Relaxed structures: HfZrTi2N4

In HfZrTi2N4, every Zr atom was replaced by V, Nb or Ta. Each began in the structure of HfZrTi2N4, and the atoms and the lattice relaxed within its symmetry.

HfZrTi2N4 (I4/mmm), relaxed in N12 (VASP):
{"group": "I4/mmm", "cell": {"a": 4.377, "c": 8.723}, "sites": [["Hf", "2a", 0, 0, 0], ["N", "4c", 0, 0.5, 0], ["N", "4e", 0, 0, 0.2471], ["Ti", "4d", 0, 0.5, 0.25], ["Zr", "2b", 0, 0, 0.5]]}

HfZrTi2N4 (I4/mmm), relaxed in r2SCAN (our DFT code):
{"group": "I4/mmm", "cell": {"a": 4.426, "c": 8.821}, "sites": [["Hf", "2a", 0, 0, 0], ["N", "4c", 0, 0.5, 0], ["N", "4e", 0, 0, 0.2474], ["Ti", "4d", 0, 0.5, 0.25], ["Zr", "2b", 0, 0, 0.5]]}

HfVTi2N4 (I4/mmm), not the ground state, relaxed in N12 (VASP) (doubtful):
{"group": "I4/mmm", "cell": {"a": 4.257, "c": 8.453}, "sites": [["Hf", "2a", 0, 0, 0], ["N", "4c", 0, 0.5, 0], ["N", "4e", 0, 0, 0.2536], ["Ti", "4d", 0, 0.5, 0.25], ["V", "2b", 0, 0, 0.5]]}

HfVTi2N4 (I4/mmm), not the ground state, relaxed in r2SCAN (our DFT code) (doubtful):
{"group": "I4/mmm", "cell": {"a": 4.305, "c": 8.547}, "sites": [["Hf", "2a", 0, 0, 0], ["N", "4c", 0, 0.5, 0], ["N", "4e", 0, 0, 0.2535], ["Ti", "4d", 0, 0.5, 0.25], ["V", "2b", 0, 0, 0.5]]}

HfNbTi2N4 (I4/mmm), relaxed in N12 (VASP):
{"group": "I4/mmm", "cell": {"a": 4.323, "c": 8.62}, "sites": [["Hf", "2a", 0, 0, 0], ["N", "4c", 0, 0.5, 0], ["N", "4e", 0, 0, 0.2489], ["Nb", "2b", 0, 0, 0.5], ["Ti", "4d", 0, 0.5, 0.25]]}

HfNbTi2N4 (I4/mmm), relaxed in r2SCAN (our DFT code):
{"group": "I4/mmm", "cell": {"a": 4.371, "c": 8.721}, "sites": [["Hf", "2a", 0, 0, 0], ["N", "4c", 0, 0.5, 0], ["N", "4e", 0, 0, 0.2487], ["Nb", "2b", 0, 0, 0.5], ["Ti", "4d", 0, 0.5, 0.25]]}

HfTaTi2N4 (I4/mmm), relaxed in N12 (VASP):
{"group": "I4/mmm", "cell": {"a": 4.319, "c": 8.609}, "sites": [["Hf", "2a", 0, 0, 0], ["N", "4c", 0, 0.5, 0], ["N", "4e", 0, 0, 0.251], ["Ta", "2b", 0, 0, 0.5], ["Ti", "4d", 0, 0.5, 0.25]]}

HfTaTi2N4 (I4/mmm), relaxed in r2SCAN (our DFT code):
{"group": "I4/mmm", "cell": {"a": 4.365, "c": 8.705}, "sites": [["Hf", "2a", 0, 0, 0], ["N", "4c", 0, 0.5, 0], ["N", "4e", 0, 0, 0.2513], ["Ta", "2b", 0, 0, 0.5], ["Ti", "4d", 0, 0.5, 0.25]]}

HfTaTi2N4 (I4/mmm), held on the lattice of HfZrTi2N4, relaxed in PBEsol (our DFT code):
{"group": "I4/mmm", "cell": {"a": 4.396, "c": 8.763}, "sites": [["Hf", "2a", 0, 0, 0], ["N", "4c", 0, 0.5, 0], ["N", "4e", 0, 0, 0.2516], ["Ta", "2b", 0, 0, 0.5], ["Ti", "4d", 0, 0.5, 0.25]]}

HfTaTi2N4 (I4/mmm), held on the lattice of HfZrTi2N4, relaxed in N12 (VASP):
{"group": "I4/mmm", "cell": {"a": 4.377, "c": 8.723}, "sites": [["Hf", "2a", 0, 0, 0], ["N", "4c", 0, 0.5, 0], ["N", "4e", 0, 0, 0.251], ["Ta", "2b", 0, 0, 0.5], ["Ti", "4d", 0, 0.5, 0.25]]}

HfTaTi2N4 (I4/mmm), held on the lattice of HfZrTi2N4, relaxed in r2SCAN (our DFT code):
{"group": "I4/mmm", "cell": {"a": 4.426, "c": 8.821}, "sites": [["Hf", "2a", 0, 0, 0], ["N", "4c", 0, 0.5, 0], ["N", "4e", 0, 0, 0.2513], ["Ta", "2b", 0, 0, 0.5], ["Ti", "4d", 0, 0.5, 0.25]]}
